Computed properties of Co2HgCd (Fm-3m)

This crystal was built from Mn2HgZn (Fm-3m; itself made from MnZn by substitution) by replacing Zn by Cd, then replacing Mn by Co.

VASP relaxed the cell in PBE, with PBE PAW potentials (Co, Cd, Hg), a 500 eV cutoff, Gaussian smearing of 0.1 eV. That geometry also served for revTPSS (VASP). A copy was also relaxed with the machine-learned potential MACE-MPA-0.

Computing times, on virtual CPUs of a shared server
Method | k-points | One run
PBE (VASP) | 11×11×11 | 1.8 min on 1 CPU
revTPSS (VASP) | 11×11×11 | 3.6 min on 4 CPUs
MACE-MPA-0 | n/a | under 1 s on 1 CPU
One run is the wall time to compute the 4-atom cell from scratch, at fixed geometry with those k-points, plus any analysis of its bands, orbitals and charges, which differs between methods.

A machine-learned potential finds that this structure, once disturbed, distorts and gains at least 73 meV per atom. The density of states is a broadened average over interpolated bands, and can be 20% or more from the value at the Fermi level itself. The Fermi velocity is from interpolated bands, which at times puts it 10 to 20% too low. Bulk Co2HgCd was computed with one antiparallel order, which can lower its symmetry. At its relaxed geometry under PBE, the parallel order ends about 70 meV per magnetic atom lower, so the moment, gap and stability given are not the ground state's.

Cubic, Fm-3m (No. 225), with a = 6.298 Å
Co 8c (1/4, 1/4, 1/4)
Cd 4b (0, 0, 1/2)
Hg 4a (0, 0, 0)

At 0 K, PBE finds no imaginary vibration at the zone centre, though MACE-MPA-0 finds a vibration that is very soft or unstable. In PBE it is unstable against its elements.

Property | Method and value
Formation energy (eV/atom) | PBE gives 0.498, MACE-MPA-0 gives 0.446
Volume per atom (Å³) | PBE gives 15.62, MACE-MPA-0 gives 15.63
Bulk modulus (GPa) | MACE-MPA-0 gives 110
Density of states at E_F (states/eV per atom) | PBE gives 1.89, revTPSS gives 1.15
Highest phonon at Γ (cm⁻¹) | PBE gives 189, MACE-MPA-0 gives 164
Mean Fermi velocity (10⁵ m/s) | PBE gives 1.6, revTPSS gives 2.9

It has no band gap in PBE, and the states at the Fermi level are mainly Co d.